Relaxed structures: Ca2SrMgSi2

In Ca2SrMgSi2, one Ca atom in 8 (8-fold site) was replaced by Ti or La. All runs used one cell of 24 atoms, in which the atoms and the lattice relaxed.

Ca2SrMgSi2 (P21/c), relaxed in PBE (VASP):
{"group": "P2_1/c", "cell": {"a": 9.972, "b": 8.777, "c": 7.513, "beta": 91.53}, "sites": [["Ca", "4e", 0.1052, 0.1767, 0.986], ["Ca", "4e", 0.313, 0.6975, 0.5241], ["Mg", "4e", 0.1072, 0.559, 0.8613], ["Si", "4e", 0.1125, 0.6159, 0.2316], ["Si", "4e", 0.3388, 0.0716, 0.2591], ["Sr", "4e", 0.3818, 0.0901, 0.6786]]}

Ti substituting for Ca (8-fold site) in Ca2SrMgSi2 (P21/c), 1 in 8, relaxed in PBE (VASP):
24
Lattice="-0.1187 -7.2134 -0.0599 -8.9446 -0.1291 -0.4942 -0.5643 -0.0614 -9.9241" pbc="T T T"
Ti -8.246 -0.171 -9.635
Ca -6.788 -3.509 -9.206
Si -4.032 -1.817 -9.061
Mg -1.157 -2.593 -8.988
Mg -5.216 -6.471 -8.917
Si -1.309 -5.388 -8.815
Si -8.675 -1.629 -7.481
Ca -2.448 -0.2 -7.056
Ca -3.196 -3.837 -6.905
Sr -8.563 -5.451 -6.669
Si -5.525 -5.484 -6.363
Sr -5.782 -1.483 -6.433
Sr -0.841 -2.191 -3.987
Sr -3.731 -6.032 -3.899
Si -3.919 -1.972 -3.797
Ca -6.303 -3.657 -3.586
Ca -7.212 -7.057 -3.549
Si -0.818 -5.332 -3.291
Mg -8.442 -4.727 -1.554
Si -7.899 -1.932 -1.586
Mg -5 -1.126 -1.385
Si -5.772 -5.685 -1.303
Ca -2.946 -3.837 -1.214
Ca -1.592 -0.052 -0.999

La substituting for Ca (8-fold site) in Ca2SrMgSi2 (P21/c), 1 in 8, spin-polarized, relaxed in PBE (VASP):
24
Lattice="0.0175 -7.4688 -0.101 -8.8708 0.0196 0.0351 0.0415 -0.1185 -9.9827" pbc="T T T"
La -7.238 -7.442 -8.98
Mg -3.851 -6.548 -8.992
Ca -5.945 -3.721 -8.982
Si -0.926 -5.577 -8.925
Mg -0.479 -2.791 -8.937
Si -3.407 -1.828 -8.863
Ca -2.658 -4.016 -6.917
Ca -1.743 -0.262 -6.815
Si -5.078 -5.756 -6.702
Si -8.186 -1.927 -6.587
Sr -8.029 -5.083 -6.176
Sr -5.181 -1.447 -6.139
Sr -3.63 -6.145 -3.893
Sr -0.77 -2.459 -3.828
Si -0.645 -5.605 -3.475
Si -3.736 -1.856 -3.384
Ca -7.101 -7.299 -3.216
Ca -6.16 -3.566 -3.119
Si -5.43 -5.757 -1.176
Mg -8.369 -4.755 -1.133
Ca -2.871 -3.844 -1.084
Si -7.824 -1.983 -1.096
Mg -4.91 -1.031 -1.093
Ca -1.578 -0.115 -1.07
